Relaxed structures: WSnS2Se2

One point defect at a time was put into WSnS2Se2: S vacancy (next to 3 W); Se vacancy (next to 3 W). The perfect cell has 24 atoms. Its lattice was held, and the atoms relaxed.

WSnS2Se2 (P3m1), relaxed in rev-vdW-DF2 (VASP):
{"group": "P3m1", "cell": {"a": 3.437, "c": 12.606}, "sites": [["S", "1b", "1/3", "2/3", 0.6136], ["S", "1c", "2/3", "1/3", 0.1291], ["Se", "1b", "1/3", "2/3", 0.8904], ["Se", "1c", "2/3", "1/3", 0.3774], ["Sn", "1c", "2/3", "1/3", 0.7435], ["W", "1b", "1/3", "2/3", 0.246]]}

A neutral S vacancy (next to 3 W) in WSnS2Se2 (P3m1), 24-atom cell, relaxed in rev-vdW-DF2 (VASP):
{"group": "P3m1", "cell": {"a": 6.873, "c": 12.606}, "sites": [["S", "1b", "1/3", "2/3", 0.3784], ["S", "3d", 0.0013, 0.5006, 0.8707], ["S", "3d", 0.3437, 0.1719, 0.3877], ["Se", "1a", 0, 0, 0.6301], ["Se", "1b", "1/3", "2/3", 0.0987], ["Se", "3d", 0.3186, 0.1593, 0.1102], ["Se", "3d", 0.502, 0.004, 0.6234], ["Sn", "1a", 0, 0, 0.2705], ["Sn", "3d", 0.5002, 0.0004, 0.2503], ["W", "1b", "1/3", "2/3", 0.755], ["W", "3d", 0.3349, 0.1674, 0.7558]]}

A neutral Se vacancy (next to 3 W) in WSnS2Se2 (P3m1), 24-atom cell, relaxed in rev-vdW-DF2 (VASP):
{"group": "P3m1", "cell": {"a": 6.873, "c": 12.606}, "sites": [["S", "1a", 0, 0, 0.8674], ["S", "1b", "1/3", "2/3", 0.3995], ["S", "3d", 0.3138, 0.1569, 0.3847], ["S", "3d", 0.5026, 0.0052, 0.8697], ["Se", "1b", "1/3", "2/3", 0.124], ["Se", "3d", 0.0012, 0.5006, 0.6226], ["Se", "3d", 0.3581, 0.179, 0.103], ["Sn", "1a", 0, 0, 0.2315], ["Sn", "3d", 0.5001, 0.0003, 0.2676], ["W", "1b", "1/3", "2/3", 0.7536], ["W", "3d", 0.3295, 0.1647, 0.7537]]}
